Crystal record: PtAs (P63/mmc)

This crystal was derived from NiAs (Cmc21) by replacing Ni by Pt.

PBEsol: plane-wave DFT (VASP), gave the structure
PET-OMat-S: machine-learned potential, relaxed for itself

Computing times, on virtual CPUs of a shared server
Method | k-points | One run
PBEsol (VASP) | 6×6×7 | 2.8 min on 2 CPUs
r2SCAN (VASP) | 6×6×7 | 2.9 min on 4 CPUs
PET-OMat-S | n/a | under 1 s on 1 CPU
One run is the wall time to compute the 12-atom cell from scratch, at fixed geometry with those k-points, plus any analysis of its bands, orbitals and charges, which differs between methods.

The density of states is a broadened average over interpolated bands, and can be 20% or more from the value at the Fermi level itself.

{"space_group": "P63/mmc (No. 194)", "abc_angstrom": [3.877, 3.877, 5.4], "angles": [90, 90, 120], "sites": [["Pt", "2a", 0, 0, 0], ["As", "2c", 0.3333, 0.6667, 0.25]]}

Property | Method and value
Formation energy (eV/atom) | PBEsol gives −0.260, PET-OMat-S gives −0.242
Volume per atom (Å³) | PBEsol gives 17.58, PET-OMat-S gives 18.28
Bulk modulus (GPa) | PET-OMat-S gives 140
Density of states within 0.4 eV of E_F (states/eV per atom) | PBEsol gives 0.50

It has no band gap in PBEsol, and the states at the Fermi level are mainly Pt d and As p. Local-orbital vdW-DF2 in the program SIESTA disagrees on the volume per atom, giving 20.71 Å³.

At 0 K, PBEsol finds no imaginary vibration at the zone centre.